Relaxed structures: Cs2ZnSi

Biaxial strain was applied to Cs2ZnSi in the (001) plane. Positive strain is tensile. Indices refer to the conventional cell of the ordered crystal (Cmcm). The atoms and the rest of the lattice relaxed, so that the only stress is the imposed one.

Cs2ZnSi (Cmcm), relaxed in HSE06 (our DFT code):
{"group": "Cmcm", "cell": {"a": 11.654, "b": 8.002, "c": 6.669}, "sites": [["Cs", "8g", 0.1658, 0.3492, 0.25], ["Si", "4c", 0, 0.2117, 0.75], ["Zn", "4a", 0, 0, 0]]}

Cs2ZnSi (Cmcm), relaxed in BEEF-vdW (VASP):
{"group": "Cmcm", "cell": {"a": 11.767, "b": 8.062, "c": 6.829}, "sites": [["Cs", "8g", 0.1671, 0.3482, 0.25], ["Si", "4c", 0, 0.2102, 0.75], ["Zn", "4a", 0, 0, 0]]}

Cs2ZnSi (Cmcm), -1% biaxial strain in the (001) plane, relaxed in HSE06 (our DFT code):
{"group": "Cmcm", "cell": {"a": 11.538, "b": 7.92, "c": 6.73}, "sites": [["Cs", "8g", 0.1664, 0.35, 0.25], ["Si", "4c", 0, 0.2114, 0.75], ["Zn", "4a", 0, 0, 0]]}

Cs2ZnSi (Cmcm), -1% biaxial strain in the (001) plane, relaxed in PBEsol (our DFT code):
{"group": "Cmcm", "cell": {"a": 11.285, "b": 7.688, "c": 6.566}, "sites": [["Cs", "8g", 0.1671, 0.3482, 0.25], ["Si", "4c", 0, 0.2175, 0.75], ["Zn", "4a", 0, 0, 0]]}

Cs2ZnSi (Cmcm), -1% biaxial strain in the (001) plane, relaxed in r2SCAN (our DFT code):
{"group": "Cmcm", "cell": {"a": 11.514, "b": 7.795, "c": 6.717}, "sites": [["Cs", "8g", 0.1664, 0.3485, 0.25], ["Si", "4c", 0, 0.2098, 0.75], ["Zn", "4a", 0, 0, 0]]}

Cs2ZnSi (Cmcm), -1% biaxial strain in the (001) plane, relaxed in BEEF-vdW (VASP):
{"group": "Cmcm", "cell": {"a": 11.649, "b": 7.98, "c": 6.888}, "sites": [["Cs", "8g", 0.1678, 0.3492, 0.75], ["Si", "4c", 0, 0.2099, 0.25], ["Zn", "4a", 0, 0, 0]]}

Cs2ZnSi (Cmcm), -2% biaxial strain in the (001) plane, relaxed in HSE06 (our DFT code):
{"group": "Cmcm", "cell": {"a": 11.422, "b": 7.84, "c": 6.791}, "sites": [["Cs", "8g", 0.167, 0.3509, 0.75], ["Si", "4c", 0, 0.211, 0.25], ["Zn", "4a", 0, 0, 0]]}

Cs2ZnSi (Cmcm), -2% biaxial strain in the (001) plane, relaxed in PBEsol (our DFT code):
{"group": "Cmcm", "cell": {"a": 11.171, "b": 7.61, "c": 6.626}, "sites": [["Cs", "8g", 0.1677, 0.3487, 0.25], ["Si", "4c", 0, 0.2172, 0.75], ["Zn", "4a", 0, 0, 0]]}

Cs2ZnSi (Cmcm), -2% biaxial strain in the (001) plane, relaxed in r2SCAN (our DFT code):
{"group": "Cmcm", "cell": {"a": 11.398, "b": 7.716, "c": 6.779}, "sites": [["Cs", "8g", 0.1669, 0.3492, 0.25], ["Si", "4c", 0, 0.2092, 0.75], ["Zn", "4a", 0, 0, 0]]}

Cs2ZnSi (Cmcm), -2% biaxial strain in the (001) plane, relaxed in BEEF-vdW (VASP):
{"group": "Cmcm", "cell": {"a": 11.532, "b": 7.899, "c": 6.953}, "sites": [["Cs", "8g", 0.1684, 0.3503, 0.75], ["Si", "4c", 0, 0.2094, 0.25], ["Zn", "4a", 0, 0, 0]]}

Cs2ZnSi (Cmcm), -3% biaxial strain in the (001) plane, relaxed in HSE06 (our DFT code):
{"group": "Cmcm", "cell": {"a": 11.305, "b": 7.76, "c": 6.855}, "sites": [["Cs", "8g", 0.1675, 0.3517, 0.75], ["Si", "4c", 0, 0.2103, 0.25], ["Zn", "4a", 0, 0, 0]]}

Cs2ZnSi (Cmcm), -3% biaxial strain in the (001) plane, relaxed in PBEsol (our DFT code):
{"group": "Cmcm", "cell": {"a": 11.057, "b": 7.532, "c": 6.686}, "sites": [["Cs", "8g", 0.1682, 0.3492, 0.75], ["Si", "4c", 0, 0.2167, 0.25], ["Zn", "4a", 0, 0, 0]]}

Cs2ZnSi (Cmcm), -3% biaxial strain in the (001) plane, relaxed in r2SCAN (our DFT code):
{"group": "Cmcm", "cell": {"a": 11.282, "b": 7.637, "c": 6.842}, "sites": [["Cs", "8g", 0.1674, 0.3499, 0.75], ["Si", "4c", 0, 0.2085, 0.25], ["Zn", "4a", 0, 0, 0]]}

Cs2ZnSi (Cmcm), -3% biaxial strain in the (001) plane, relaxed in BEEF-vdW (VASP):
{"group": "Cmcm", "cell": {"a": 11.414, "b": 7.819, "c": 7.015}, "sites": [["Cs", "8g", 0.1688, 0.3512, 0.75], ["Si", "4c", 0, 0.2087, 0.25], ["Zn", "4a", 0, 0, 0]]}

Cs2ZnSi (Cmcm), -3% biaxial strain in the (001) plane, other dimensions held, relaxed in HSE06 (our DFT code):
{"group": "Cmcm", "cell": {"a": 11.305, "b": 7.76, "c": 6.67}, "sites": [["Cs", "8g", 0.1675, 0.3516, 0.75], ["Si", "4c", 0, 0.2154, 0.25], ["Zn", "4a", 0, 0, 0]]}

Cs2ZnSi (Cmcm), -3% biaxial strain in the (001) plane, other dimensions held, relaxed in PBEsol (our DFT code):
{"group": "Cmcm", "cell": {"a": 11.057, "b": 7.532, "c": 6.508}, "sites": [["Cs", "8g", 0.1684, 0.3494, 0.75], ["Si", "4c", 0, 0.2215, 0.25], ["Zn", "4a", 0, 0, 0]]}

Cs2ZnSi (Cmcm), -3% biaxial strain in the (001) plane, other dimensions held, relaxed in r2SCAN (our DFT code):
{"group": "Cmcm", "cell": {"a": 11.282, "b": 7.637, "c": 6.657}, "sites": [["Cs", "8g", 0.1676, 0.3499, 0.75], ["Si", "4c", 0, 0.2137, 0.25], ["Zn", "4a", 0, 0, 0]]}

Cs2ZnSi (Cmcm), -3% biaxial strain in the (001) plane, other dimensions held, relaxed in BEEF-vdW (VASP):
{"group": "Cmcm", "cell": {"a": 11.414, "b": 7.819, "c": 6.832}, "sites": [["Cs", "8g", 0.1685, 0.3506, 0.75], ["Si", "4c", 0, 0.2137, 0.25], ["Zn", "4a", 0, 0, 0]]}
